Relaxed structures: SnSi4C5

In SnSi4C5, one Si atom in 16 (site 1 of 4) was replaced by Al, Ga or Sb. All runs used one cell of 40 atoms, in which the atoms and the lattice relaxed.

Al substituting for Si (site 1 of 4) in SnSi4C5 (P3m1), 1 in 16, relaxed in PBEsol (VASP):
{"group": "P3m1", "cell": {"a": 6.347, "c": 13.132}, "sites": [["Al", "1b", "1/3", "2/3", 0.4044], ["C", "1a", 0, 0, 0.1651], ["C", "1a", 0, 0, 0.7413], ["C", "1b", "1/3", "2/3", 0.5563], ["C", "1b", "1/3", "2/3", 0.9287], ["C", "1c", "2/3", "1/3", 0.3583], ["C", "3d", 0, 0.5, 0.1688], ["C", "3d", 0.1607, 0.3213, 0.356], ["C", "3d", 0.3333, 0.1667, 0.5491], ["C", "3d", 0.3341, 0.1671, 0.929], ["C", "3d", 0.5009, 0.0017, 0.7418], ["Si", "1a", 0, 0, 0.595], ["Si", "1b", "1/3", "2/3", 0.7855], ["Si", "1c", "2/3", "1/3", 0.2154], ["Si", "3d", 0.0019, 0.501, 0.5956], ["Si", "3d", 0.1654, 0.3307, 0.2155], ["Si", "3d", 0.3292, 0.1646, 0.4034], ["Si", "3d", 0.3343, 0.1671, 0.7866], ["Sn", "1a", 0, 0, 0.002], ["Sn", "3d", 0.0001, 0.5001, 0.0036]]}

Ga substituting for Si (site 1 of 4) in SnSi4C5 (P3m1), 1 in 16, relaxed in PBEsol (VASP) (doubtful):
{"group": "P3m1", "cell": {"a": 6.35, "c": 13.136}, "sites": [["C", "1a", 0, 0, 0.1647], ["C", "1a", 0, 0, 0.7414], ["C", "1b", "1/3", "2/3", 0.5572], ["C", "1b", "1/3", "2/3", 0.9289], ["C", "1c", "2/3", "1/3", 0.3583], ["C", "3d", 0, 0.5, 0.1687], ["C", "3d", 0.1593, 0.3187, 0.3555], ["C", "3d", 0.3333, 0.1667, 0.5491], ["C", "3d", 0.3342, 0.1671, 0.9291], ["C", "3d", 0.5009, 0.0018, 0.742], ["Ga", "1b", "1/3", "2/3", 0.4042], ["Si", "1a", 0, 0, 0.5952], ["Si", "1b", "1/3", "2/3", 0.7859], ["Si", "1c", "2/3", "1/3", 0.2152], ["Si", "3d", 0.0016, 0.5008, 0.596], ["Si", "3d", 0.1652, 0.3305, 0.2149], ["Si", "3d", 0.3296, 0.1648, 0.4037], ["Si", "3d", 0.3343, 0.1671, 0.7869], ["Sn", "1a", 0, 0, 0.0016], ["Sn", "3d", 0.0001, 0.5001, 0.0034]]}

Sb substituting for Si (site 1 of 4) in SnSi4C5 (P3m1), 1 in 16, relaxed in PBEsol (VASP):
{"group": "P3m1", "cell": {"a": 6.401, "c": 13.122}, "sites": [["C", "1a", 0, 0, 0.1631], ["C", "1a", 0, 0, 0.7423], ["C", "1b", "1/3", "2/3", 0.5613], ["C", "1b", "1/3", "2/3", 0.9306], ["C", "1c", "2/3", "1/3", 0.3579], ["C", "3d", 0.1529, 0.3059, 0.3533], ["C", "3d", 0.3328, 0.1664, 0.5497], ["C", "3d", 0.3346, 0.1673, 0.9305], ["C", "3d", 0.5, 0.0001, 0.1686], ["C", "3d", 0.5008, 0.0015, 0.7431], ["Sb", "1b", "1/3", "2/3", 0.4019], ["Si", "1a", 0, 0, 0.5972], ["Si", "1b", "1/3", "2/3", 0.7891], ["Si", "1c", "2/3", "1/3", 0.2131], ["Si", "3d", 0.1644, 0.3288, 0.209], ["Si", "3d", 0.3337, 0.1668, 0.7895], ["Si", "3d", 0.3348, 0.1674, 0.4051], ["Si", "3d", 0.5024, 0.0047, 0.5993], ["Sn", "1a", 0, 0, 0.9977], ["Sn", "3d", 0, 0.5, 0.0006]]}
